Relaxed structures: BiOCl

A uniaxial stress strained BiOCl along [001]. Positive strain is tensile. The atoms and the rest of the lattice relaxed, so that the only stress is the imposed one.

BiOCl (P4/nmm), relaxed in LDA (GPAW):
{"group": "P4/nmm", "origin": 2, "cell": {"a": 3.845, "c": 7.176}, "sites": [["Bi", "2c", 0.25, 0.25, 0.8257], ["Cl", "2c", 0.25, 0.25, 0.3548], ["O", "2a", 0.25, 0.75, 0]]}

BiOCl (P4/nmm), -2% uniaxial strain along [001], relaxed in PBE+D3(BJ) (VASP):
{"group": "P4/nmm", "origin": 2, "cell": {"a": 3.923, "c": 7.182}, "sites": [["Bi", "2c", 0.25, 0.25, 0.8243], ["Cl", "2c", 0.25, 0.25, 0.357], ["O", "2a", 0.25, 0.75, 0]]}

BiOCl (P4/nmm), -2% uniaxial strain along [001], relaxed in LDA (GPAW):
{"group": "P4/nmm", "origin": 2, "cell": {"a": 3.861, "c": 7.032}, "sites": [["Bi", "2c", 0.25, 0.25, 0.8237], ["Cl", "2c", 0.25, 0.25, 0.357], ["O", "2a", 0.25, 0.75, 0]]}

BiOCl (P4/nmm), -2% uniaxial strain along [001], relaxed in r2SCAN+D4 (VASP):
{"group": "P4/nmm", "origin": 2, "cell": {"a": 3.907, "c": 7.258}, "sites": [["Bi", "2c", 0.25, 0.25, 0.8279], ["Cl", "2c", 0.25, 0.25, 0.3531], ["O", "2a", 0.25, 0.75, 0]]}

BiOCl (P4/nmm), -1% uniaxial strain along [001], relaxed in PBE+D3(BJ) (VASP):
{"group": "P4/nmm", "origin": 2, "cell": {"a": 3.915, "c": 7.255}, "sites": [["Bi", "2c", 0.25, 0.25, 0.8254], ["Cl", "2c", 0.25, 0.25, 0.3558], ["O", "2a", 0.25, 0.75, 0]]}

BiOCl (P4/nmm), -1% uniaxial strain along [001], relaxed in LDA (GPAW):
{"group": "P4/nmm", "origin": 2, "cell": {"a": 3.853, "c": 7.103}, "sites": [["Bi", "2c", 0.25, 0.25, 0.8246], ["Cl", "2c", 0.25, 0.25, 0.356], ["O", "2a", 0.25, 0.75, 0]]}

BiOCl (P4/nmm), -1% uniaxial strain along [001], relaxed in r2SCAN+D4 (VASP):
{"group": "P4/nmm", "origin": 2, "cell": {"a": 3.899, "c": 7.333}, "sites": [["Bi", "2c", 0.25, 0.25, 0.8289], ["Cl", "2c", 0.25, 0.25, 0.3517], ["O", "2a", 0.25, 0.75, 0]]}

BiOCl (P4/nmm), +1% uniaxial strain along [001], relaxed in PBE+D3(BJ) (VASP):
{"group": "P4/nmm", "origin": 2, "cell": {"a": 3.901, "c": 7.401}, "sites": [["Bi", "2c", 0.25, 0.25, 0.8276], ["Cl", "2c", 0.25, 0.25, 0.353], ["O", "2a", 0.25, 0.75, 0]]}

BiOCl (P4/nmm), +1% uniaxial strain along [001], relaxed in LDA (GPAW):
{"group": "P4/nmm", "origin": 2, "cell": {"a": 3.838, "c": 7.247}, "sites": [["Bi", "2c", 0.25, 0.25, 0.8268], ["Cl", "2c", 0.25, 0.25, 0.3534], ["O", "2a", 0.25, 0.75, 0]]}

BiOCl (P4/nmm), +1% uniaxial strain along [001], relaxed in r2SCAN+D4 (VASP):
{"group": "P4/nmm", "origin": 2, "cell": {"a": 3.887, "c": 7.481}, "sites": [["Bi", "2c", 0.25, 0.25, 0.8313], ["Cl", "2c", 0.25, 0.25, 0.3485], ["O", "2a", 0.25, 0.75, 0]]}

BiOCl (P4/nmm), +2% uniaxial strain along [001], relaxed in PBE+D3(BJ) (VASP):
{"group": "P4/nmm", "origin": 2, "cell": {"a": 3.894, "c": 7.475}, "sites": [["Bi", "2c", 0.25, 0.25, 0.8288], ["Cl", "2c", 0.25, 0.25, 0.3513], ["O", "2a", 0.25, 0.75, 0]]}

BiOCl (P4/nmm), +2% uniaxial strain along [001], relaxed in LDA (GPAW):
{"group": "P4/nmm", "origin": 2, "cell": {"a": 3.831, "c": 7.319}, "sites": [["Bi", "2c", 0.25, 0.25, 0.828], ["Cl", "2c", 0.25, 0.25, 0.3518], ["O", "2a", 0.25, 0.75, 0]]}

BiOCl (P4/nmm), +2% uniaxial strain along [001], relaxed in r2SCAN+D4 (VASP):
{"group": "P4/nmm", "origin": 2, "cell": {"a": 3.881, "c": 7.555}, "sites": [["Bi", "2c", 0.25, 0.25, 0.8325], ["Cl", "2c", 0.25, 0.25, 0.3468], ["O", "2a", 0.25, 0.75, 0]]}

BiOCl (P4/nmm), +2% uniaxial strain along [001], other dimensions held, relaxed in PBE+D3(BJ) (VASP):
{"group": "P4/nmm", "origin": 2, "cell": {"a": 3.907, "c": 7.475}, "sites": [["Bi", "2c", 0.25, 0.25, 0.8293], ["Cl", "2c", 0.25, 0.25, 0.3506], ["O", "2a", 0.25, 0.75, 0]]}

BiOCl (P4/nmm), +2% uniaxial strain along [001], other dimensions held, relaxed in LDA (GPAW):
{"group": "P4/nmm", "origin": 2, "cell": {"a": 3.845, "c": 7.319}, "sites": [["Bi", "2c", 0.25, 0.25, 0.8285], ["Cl", "2c", 0.25, 0.25, 0.351], ["O", "2a", 0.25, 0.75, 0]]}

BiOCl (P4/nmm), +2% uniaxial strain along [001], other dimensions held, relaxed in r2SCAN+D4 (VASP):
{"group": "P4/nmm", "origin": 2, "cell": {"a": 3.893, "c": 7.555}, "sites": [["Bi", "2c", 0.25, 0.25, 0.8329], ["Cl", "2c", 0.25, 0.25, 0.3462], ["O", "2a", 0.25, 0.75, 0]]}
